CaGdPtSi3 (Fmmm)

The starting structure is that of Ca2AgSi3 (Fmmm), with the Ca on one of its sites replaced by Gd, and Ag replaced by Pt.

Method
VASP relaxed the atoms and the lattice in PBE+U, with PBE PAW potentials (Si, Ca_pv, Gd, Pt), a 520 eV cutoff, Gaussian smearing of 0.1 eV, U = 6 eV on Gd f and 5×5×5 k-points along the computed cell's own vectors. The spins are collinear and spin–orbit coupling is left out, so no moment has an orbital part. An atom's moment is the part within a sphere round it, so the atoms' moments needn't add up to the cell's. In a test, a search of spin orders like the one below ended with antiparallel spins for three in four known antiferromagnets, and with parallel ones for seven in eight ferromagnets.

Computing times, on virtual CPUs of a shared server
Method | k-points | Work | Runs | Total CPU time
PBE+U (VASP) | 5×5×5 | 1 cell of 12 atoms, relaxed | 7 | 14 h
A total includes any relaxation, mostly from another method's geometry, and further runs for band edges, spin states, other properties or references, whose cells and meshes can differ.

The PBE+U formation energy is against the pure elements, each relaxed by the same method, and has no fitted corrections. In a test on known compounds, such values lay typically 0.05 eV per atom from measured enthalpies, and over 0.18 in one case of ten. It doesn't show whether the crystal is stable against other compounds.

Results
Property | Method and value
Net spin moment of the 12-atom cell | PBE+U gives 0.00 μB
Formation energy | PBE+U gives −0.884 eV/atom
Volume | PBE+U gives 20.33 Å³ per atom

In PBE+U the state given has antiparallel spins that cancel, and no gap or one of under 0.1 eV. Its spins started with sizes of 7 μB on Gd. The crystal was first relaxed from a start with parallel spins, and two other patterns of signs were then tried at that geometry. The lower lay 6 meV per atom of Gd below the first state, so it was relaxed in its turn and is the one given. The first had parallel spins, with a net moment of 14.11 μB for this cell. So small a difference leaves the true order open. The relaxation kept the symmetry of the atoms and their starting spins. Any distortions of under 0.02 Å were then averaged out.

Structure
The crystal is orthorhombic (Fmmm). Its 12-atom cell in fractional coordinates:
a, b, c = 8.236, 8.191, 5.867 Å; α, β, γ = 69.49°, 68.67°, 41.85°
Si 0.8357 0.3303 0.1643
Si 0.6697 0.1643 0.3303
Si 0.1643 0.6697 0.8357
Si 0.3303 0.8357 0.6697
Si 0.167 0.167 0.833
Si 0.833 0.833 0.167
Ca 0.75 0.75 0.75
Ca 0.25 0.25 0.25
Gd 0.7526 0.2474 0.7526
Gd 0.2474 0.7526 0.2474
Pt 0.6644 0.6644 0.3356
Pt 0.3356 0.3356 0.6644

Spin moments in μB, in the same order of atoms:
PBE+U: 0.00 0.00 0.00 0.00 0.00 0.00 0.00 0.00 6.91 −6.91 0.00 0.00